Relaxed structures: Bi2Se3O10

In Bi2Se3O10, one Se atom in 6 (3-fold site) was replaced by Al or Ni. All runs used one cell of 30 atoms, in which the atoms and the lattice relaxed.

Bi2Se3O10 (C2/c), relaxed in PBEsol:
{"group": "C2/c", "cell": {"a": 15.905, "b": 7.541, "c": 7.994, "beta": 112.29}, "sites": [["Bi", "8f", 0.1803, 0.1508, 0.1482], ["O", "8f", 0.0192, 0.2353, 0.9347], ["O", "8f", 0.0937, 0.0071, 0.3076], ["O", "8f", 0.1264, 0.3736, 0.2642], ["O", "8f", 0.1918, 0.268, 0.6147], ["O", "8f", 0.208, 0.4006, 0.0204], ["Se", "4e", 0, 0.1151, 0.75], ["Se", "8f", 0.1262, 0.4273, 0.4721]]}

Al substituting for Se (3-fold site) in Bi2Se3O10 (C2/c), 1 in 6, spin-polarized, relaxed in PBEsol:
30
Lattice="0.2428 7.373 0.0576 -3.1146 -0.0331 7.6401 7.9907 -3.4404 0.0644" pbc="T T T"
Se 5.779 1.031 0.275
O 7.337 -1.525 0.708
Bi 2.503 -0.943 0.86
O 2.721 2.132 1.147
O 6.107 3.827 1.507
Se 7.155 -2.629 1.928
O 5.275 1.142 1.868
O 0.501 -0.112 2.189
O 2.058 4.735 2.253
Bi 3.783 2.782 2.806
O 3.945 -1.477 2.88
O -1.119 1.588 3.332
Se 0.951 4.539 3.565
O 3.199 0.898 3.867
O 1.669 2.991 3.968
Se 4.376 -0.352 4.063
O 6.118 1.794 4.624
O 1.584 5.534 4.784
Bi 0.505 1.202 4.878
O 4.011 -0.933 5.578
O 4.386 3.495 5.675
O -0.555 2.684 5.808
Se -2.162 6.174 5.871
O -1.131 -0.125 6.092
Bi 2.705 5.015 6.782
O 1.805 2.254 7.021
O 1.636 -0.314 7.335
Al 0.093 2.988 7.377
O -2.186 5.403 7.362
O 0.622 4.661 7.672

Ni substituting for Se (3-fold site) in Bi2Se3O10 (C2/c), 1 in 6, spin-polarized, relaxed in PBEsol:
30
Lattice="0.0968 7.6848 0.0216 -3.045 -0.0165 7.448 7.8325 -3.7442 0.0569" pbc="T T T"
O 3.38 4.792 0.088
Se 5.753 0.704 0.228
O 7.329 -1.98 0.545
Bi 2.387 -1.152 1.098
O 2.606 2.089 1.069
O 5.846 3.859 1.529
O 5.149 1.072 1.785
Se 7.059 -2.893 1.901
O 1.387 4.807 2.009
O 0.548 -0.064 2.297
Bi 3.957 2.716 2.781
O 3.669 -1.629 2.915
O -1.015 1.775 3.207
Se 0.641 4.431 3.503
O 3.178 0.863 3.72
O 1.708 3.072 3.902
Se 4.299 -0.48 4.009
O 5.871 2.082 4.316
O 1.224 5.597 4.605
Bi 0.801 1.183 4.779
O 4.311 3.93 5.22
O 3.646 -0.91 5.527
O -0.472 2.788 5.6
Se 5.627 3.012 5.673
O -0.973 -0.011 5.991
Bi 2.508 5.133 6.434
O 2.01 1.861 6.639
O -2.482 5.888 7
O 1.611 -0.651 7.333
Ni -0.466 3.235 7.253
